Relaxed structures: SnGeSiN4

The amount of B in SnGeSiN4 was varied, by putting it in place of one Ge atom in cells of 42 and 28 atoms. In each cell the atoms and the lattice relaxed.

B substituting for Ge in SnGeSiN4 (P21/m), 16.7% B, spin-polarized, relaxed in r2SCAN:
42
Lattice="-4.0719 0 -6.9146 -4.1825 0 6.9785 0 9.2627 0" pbc="T T T"
N -5.289 2.304 -4.68
N -5.289 5.415 -4.68
N -5.195 8.491 -4.729
Ge -4.454 0.769 -4.083
Ge -4.482 3.859 -4.114
Ge -4.454 6.95 -4.083
N -4.268 0.744 -2.269
N -4.268 3.859 -2.306
N -4.268 6.975 -2.269
N -1.245 2.315 -2.047
N -1.245 5.404 -2.047
Sn -2.317 0.714 -1.639
Sn -2.38 3.859 -1.595
Sn -2.317 7.005 -1.639
Si -5.679 0.701 -1.26
Si -5.664 3.859 -1.31
Si -5.679 7.018 -1.26
N -5.732 2.301 -0.445
N -5.732 5.418 -0.445
N -5.625 8.491 -0.269
N -2.672 0.741 0.42
N -2.714 3.859 0.444
N -2.672 6.978 0.42
Si -2.662 2.291 1.284
Si -2.662 5.428 1.284
Si -2.59 8.491 1.317
Sn -5.918 2.313 1.581
Sn -5.918 5.406 1.581
Sn -5.795 8.491 1.808
N -4.034 2.205 2.33
N -6.92 3.859 2.308
N -4.034 5.514 2.33
N -6.891 0.786 2.363
N -6.891 6.933 2.363
N -3.867 8.491 2.574
Ge -3.792 2.222 4.158
Ge -3.792 5.497 4.158
B -3.791 8.491 4.225
N -3.025 0.577 4.646
N -2.963 3.859 4.571
N -3.025 7.142 4.646
N -5.316 8.491 4.681

B substituting for Ge in SnGeSiN4 (P21/m), 16.7% B, spin-polarized, relaxed in PBE:
42
Lattice="-4.1031 0 -6.9757 -4.217 0 7.0416 0 9.3495 0" pbc="T T T"
N -5.241 8.57 -4.785
N -5.335 2.325 -4.729
N -5.335 5.466 -4.729
Ge -4.522 3.896 -4.153
Ge -4.492 0.772 -4.126
Ge -4.492 7.019 -4.126
N -4.303 0.747 -2.287
N -4.3 3.896 -2.325
N -4.303 7.045 -2.287
N -1.24 2.331 -2.045
N -1.24 5.461 -2.045
Sn -2.327 0.717 -1.64
Sn -2.388 3.896 -1.619
Sn -2.327 7.074 -1.64
Si -5.727 0.703 -1.27
Si -5.706 3.896 -1.32
Si -5.727 7.088 -1.27
N -5.782 2.32 -0.454
N -5.782 5.471 -0.454
N -5.677 8.57 -0.272
N -2.709 0.748 0.431
N -2.73 3.896 0.436
N -2.709 7.044 0.431
Si -2.688 2.317 1.287
Si -2.688 5.475 1.287
Si -2.644 8.57 1.354
Sn -5.972 2.333 1.592
Sn -5.972 5.459 1.592
Sn -5.822 8.57 1.839
N -4.068 2.268 2.344
N -6.968 3.896 2.347
N -4.068 5.524 2.344
N -6.939 0.792 2.397
N -6.939 6.999 2.397
N -3.903 8.57 2.61
Ge -3.817 2.241 4.187
Ge -3.817 5.55 4.187
B -3.818 8.57 4.228
N -2.981 3.896 4.616
N -3.047 0.574 4.683
N -3.047 7.217 4.683
N -5.348 8.57 4.731

B substituting for Ge in SnGeSiN4 (P21/m), 25% B, spin-polarized, relaxed in r2SCAN:
28
Lattice="0 6.1513 0 4.0551 0 6.8784 4.1631 3.0756 -6.9406" pbc="T T T"
N 3.068 5.382 -4.807
N 2.919 2.307 -4.691
Ge 3.774 3.835 -4.131
Ge 3.774 6.929 -4.131
N 3.967 3.852 -2.323
N 3.967 6.913 -2.323
N 7.033 5.382 -2.02
Sn 5.913 3.806 -1.696
Sn 5.913 6.958 -1.696
Si 2.544 3.903 -1.345
Si 2.544 6.862 -1.345
N 2.437 2.307 -0.539
N 2.58 5.382 -0.365
N 5.528 3.846 0.359
N 5.528 6.919 0.359
Si 5.543 2.307 1.219
Si 5.635 5.382 1.232
Sn 2.267 2.307 1.481
Sn 2.475 5.382 1.704
N 4.157 2.307 2.246
N 1.364 0.756 2.303
N 1.364 3.858 2.303
N 4.372 5.382 2.481
Ge 4.454 2.307 4.066
B 4.43 5.382 4.095
N 5.204 4.014 4.503
N 5.204 6.751 4.503
N 2.935 5.382 4.631

B substituting for Ge in SnGeSiN4 (P21/m), 25% B, spin-polarized, relaxed in PBE:
28
Lattice="0 6.2047 0 4.0876 0 6.9433 4.1921 3.1024 -7.0036" pbc="T T T"
N 3.087 5.429 -4.868
N 2.932 2.327 -4.74
Ge 3.794 3.87 -4.172
Ge 3.794 6.988 -4.172
N 3.993 3.887 -2.342
N 3.993 6.971 -2.342
N 7.106 5.429 -2.006
Sn 5.967 3.839 -1.712
Sn 5.967 7.019 -1.712
Si 2.557 3.938 -1.355
Si 2.557 6.92 -1.355
N 2.444 2.327 -0.547
N 2.59 5.429 -0.368
N 5.563 3.878 0.36
N 5.563 6.98 0.36
Si 5.579 2.327 1.222
Si 5.656 5.429 1.252
Sn 2.276 2.327 1.494
Sn 2.506 5.429 1.727
N 1.383 0.763 2.348
N 4.186 2.327 2.261
N 1.383 3.891 2.348
N 4.404 5.429 2.506
Ge 4.497 2.327 4.097
B 4.473 5.429 4.107
N 5.249 4.059 4.542
N 5.249 6.8 4.542
N 2.979 5.429 4.685
